Computed properties of HfSbS4 (C2/m)

The starting structure is a calculated one from the Alexandria database (agm005741996).

The geometry is from r2SCAN+D3(BJ) (our DFT code, 500 eV cutoff) under symmetry constraints. Values from rVV10 (our DFT code) follow a separate relaxation.

Computing times, on virtual CPUs of a shared AMD EPYC server
Method | k-points | One run
r2SCAN+D3(BJ) (our DFT code) | 10×6×10 | 2.2 min on 1 CPU
r2SCAN+D3(BJ) (VASP) | 10×6×10 | not given
rVV10 (our DFT code) | 10×6×10 | 64 s on 1 CPU
mTASK (VASP) | 10×6×10 | not given
r2SCAN+rVV10 (VASP) | 10×6×10 | not given
HSE06+D3(BJ) (our DFT code) | 10×6×10 | 78 s on 8 CPUs
One run is the wall time to compute the 6-atom cell from scratch, at fixed geometry with those k-points, plus any analysis of its bands, orbitals and charges, which differs between methods.

The formation energy's elemental references include the S8 molecule. The density of states is a broadened average over interpolated bands, and can be 20% or more from the value at the Fermi level itself. The k-mesh alone can make changes of about 3% in the density of states, so its trend here is hardly resolved.

data_HfSbS4
_symmetry_space_group_name_H-M 'C2/m'
_symmetry_Int_Tables_number 12
_cell_length_a 13.427
_cell_length_b 3.651
_cell_length_c 6.48
_cell_angle_alpha 90
_cell_angle_beta 118.81
_cell_angle_gamma 90
loop_
_atom_site_label
_atom_site_fract_x
_atom_site_fract_y
_atom_site_fract_z
S1 0.1248 0 0.8022
S2 0.6212 0 0.2853
Sb1 0 0.5 0.5
Hf1 0 0 0

Formation energy (eV/atom): r2SCAN+D3(BJ) gives −1.056, rVV10 gives −0.949
Volume per atom (Å³): r2SCAN+D3(BJ) gives 23.20, rVV10 gives 23.74
Bulk modulus (GPa): rVV10 gives 36
Density of states at E_F (states/eV per atom): r2SCAN+D3(BJ) gives 0.29, rVV10 gives 0.33
Shear modulus (GPa): rVV10 gives 21
Highest phonon at Γ (cm⁻¹): rVV10 gives 316

It has no band gap in r2SCAN+D3(BJ), and the states at the Fermi level are mainly S p and Sb s. It has none in HSE06+D3(BJ) either.

At 0 K, rVV10 finds no imaginary vibration at the zone centre.